Crystal record: Hf3RuRh2 (P4/mmm)

Hf3RuRh2 was built from Hf3FeRh2 (P4/mmm) by replacing Fe by Ru.

Quantum ESPRESSO relaxed the cell in PBEsol, with GBRV 1.5 ultrasoft PBEsol pseudopotentials, cutoffs of 45 Ry for the orbitals and 360 Ry for the density, and Gaussian smearing of 0.1 eV. That geometry also served for the hybrid HSE06 (VASP). A copy was also relaxed with the machine-learned potential MACE-MPA-0 and r2SCAN (GPAW).

Computing times, on virtual CPUs of a shared Intel Xeon server
Method | k-points | One run
PBEsol (Quantum ESPRESSO) | 11×11×4 | 2.3 min on 4 CPUs
r2SCAN (GPAW) | 11×11×4 | not given
MGGAC (VASP) | 11×11×4 | not given
HSE06 (VASP) | 10×10×4 | not given
HSEsol (VASP) | 10×10×4 | not given
MACE-MPA-0 | n/a | under 1 s on 1 CPU
PBEsol+DMFT (w2dynamics) | 12×12×4 | not given
One run is the wall time to compute the 6-atom cell from scratch, at fixed geometry with those k-points, plus any analysis of its bands, orbitals and charges, which differs between methods. HSE06 (VASP) takes its exact exchange from every second k-point along each axis. HSEsol (VASP) takes its exact exchange from every second k-point along each axis. DMFT's k-points and times are for primitive cells, which can have fewer atoms, and one run covers its bands and all the iterations of its loop.

HSE06 tends to make a metal's bands too wide and its moments too large, so a GGA is often nearer to measurement. The density of states is a broadened average over interpolated bands, and can be 20% or more from the value at the Fermi level itself.

{"space_group": "P4/mmm (No. 123)", "abc_angstrom": [3.236, 3.236, 9.585], "angles": [90, 90, 90], "sites": [["Ru", "1d", 0.5, 0.5, 0.5], ["Rh", "2h", 0.5, 0.5, 0.166], ["Hf", "1a", 0, 0, 0], ["Hf", "2g", 0, 0, 0.3341]]}

At 0 K, MACE-MPA-0 finds no imaginary vibration in a supercell of 24 atoms.

Property | PBEsol | HSE06 | MACE-MPA-0 | r2SCAN
Formation energy (eV/atom) | −0.824 | n/a | −0.853 | −0.885
Volume per atom (Å³) | 16.73 | n/a | 17.36 | 17.19
Bulk modulus (GPa) | n/a | n/a | 169 | n/a
Density of states at E_F (states/eV per atom) | 0.74 | 0.45 | n/a | 0.70

It has no band gap in PBEsol, and the states at the Fermi level are mainly Hf d and Rh d. It has none in HSE06 or HSEsol either. Dynamical mean-field theory (PBEsol+DMFT in w2dynamics; U = 4.5 eV and J = 0.67 eV on Rh d; U = 4.7 eV and J = 0.62 eV on Ru d) describes the paramagnet at 600 K. Such results depend on U and J. The paramagnet is a Fermi liquid. It has a mass enhancement of 1.1 and no large unscreened d moment.